Relaxed structures: Au2CuSn

Hydrostatic pressure was applied to Au2CuSn. The atoms and the lattice relaxed at each pressure.

Au2CuSn (Fm-3m), unstable to distortion according to a learned potential, relaxed in LAK (VASP):
{"group": "Fm-3m", "cell": {"a": 6.739}, "sites": [["Au", "8c", 0.25, 0.25, 0.25], ["Cu", "4a", 0, 0, 0], ["Sn", "4b", 0, 0, 0.5]]}

Au2CuSn (Fm-3m), unstable to distortion according to a learned potential, relaxed in rev-vdW-DF2 (CP2K):
{"group": "Fm-3m", "cell": {"a": 6.658}, "sites": [["Au", "8c", 0.25, 0.25, 0.25], ["Cu", "4a", 0, 0, 0], ["Sn", "4b", 0, 0, 0.5]]}

Au2CuSn (Fm-3m), at 2 GPa, relaxed in r2SCAN (VASP):
{"group": "Fm-3m", "cell": {"a": 6.533}, "sites": [["Au", "8c", 0.25, 0.25, 0.25], ["Cu", "4a", 0, 0, 0], ["Sn", "4b", 0, 0, 0.5]]}

Au2CuSn (Fm-3m), at 2 GPa, relaxed in PBEsol (VASP):
{"group": "Fm-3m", "cell": {"a": 6.479}, "sites": [["Au", "8c", 0.25, 0.25, 0.25], ["Cu", "4a", 0, 0, 0], ["Sn", "4b", 0, 0, 0.5]]}

Au2CuSn (Fm-3m), at 2 GPa, relaxed in LAK (VASP):
{"group": "Fm-3m", "cell": {"a": 6.686}, "sites": [["Au", "8c", 0.25, 0.25, 0.25], ["Cu", "4a", 0, 0, 0], ["Sn", "4b", 0, 0, 0.5]]}

Au2CuSn (Fm-3m), at 2 GPa, relaxed in rev-vdW-DF2 (CP2K):
{"group": "Fm-3m", "cell": {"a": 6.615}, "sites": [["Au", "8c", 0.25, 0.25, 0.25], ["Cu", "4a", 0, 0, 0], ["Sn", "4b", 0, 0, 0.5]]}

Au2CuSn (Fm-3m), at 4 GPa, relaxed in r2SCAN (VASP):
{"group": "Fm-3m", "cell": {"a": 6.498}, "sites": [["Au", "8c", 0.25, 0.25, 0.25], ["Cu", "4a", 0, 0, 0], ["Sn", "4b", 0, 0, 0.5]]}

Au2CuSn (Fm-3m), at 4 GPa, relaxed in PBEsol (VASP):
{"group": "Fm-3m", "cell": {"a": 6.447}, "sites": [["Au", "8c", 0.25, 0.25, 0.25], ["Cu", "4a", 0, 0, 0], ["Sn", "4b", 0, 0, 0.5]]}

Au2CuSn (Fm-3m), at 4 GPa, relaxed in LAK (VASP):
{"group": "Fm-3m", "cell": {"a": 6.637}, "sites": [["Au", "8c", 0.25, 0.25, 0.25], ["Cu", "4a", 0, 0, 0], ["Sn", "4b", 0, 0, 0.5]]}

Au2CuSn (Fm-3m), at 4 GPa, relaxed in rev-vdW-DF2 (CP2K):
{"group": "Fm-3m", "cell": {"a": 6.576}, "sites": [["Au", "8c", 0.25, 0.25, 0.25], ["Cu", "4a", 0, 0, 0], ["Sn", "4b", 0, 0, 0.5]]}

Au2CuSn (Fm-3m), at 6 GPa, relaxed in r2SCAN (VASP):
{"group": "Fm-3m", "cell": {"a": 6.465}, "sites": [["Au", "8c", 0.25, 0.25, 0.25], ["Cu", "4a", 0, 0, 0], ["Sn", "4b", 0, 0, 0.5]]}

Au2CuSn (Fm-3m), at 6 GPa, relaxed in PBEsol (VASP):
{"group": "Fm-3m", "cell": {"a": 6.418}, "sites": [["Au", "8c", 0.25, 0.25, 0.25], ["Cu", "4a", 0, 0, 0], ["Sn", "4b", 0, 0, 0.5]]}

Au2CuSn (Fm-3m), at 6 GPa, relaxed in LAK (VASP):
{"group": "Fm-3m", "cell": {"a": 6.591}, "sites": [["Au", "8c", 0.25, 0.25, 0.25], ["Cu", "4a", 0, 0, 0], ["Sn", "4b", 0, 0, 0.5]]}

Au2CuSn (Fm-3m), at 6 GPa, relaxed in rev-vdW-DF2 (CP2K):
{"group": "Fm-3m", "cell": {"a": 6.539}, "sites": [["Au", "8c", 0.25, 0.25, 0.25], ["Cu", "4a", 0, 0, 0], ["Sn", "4b", 0, 0, 0.5]]}
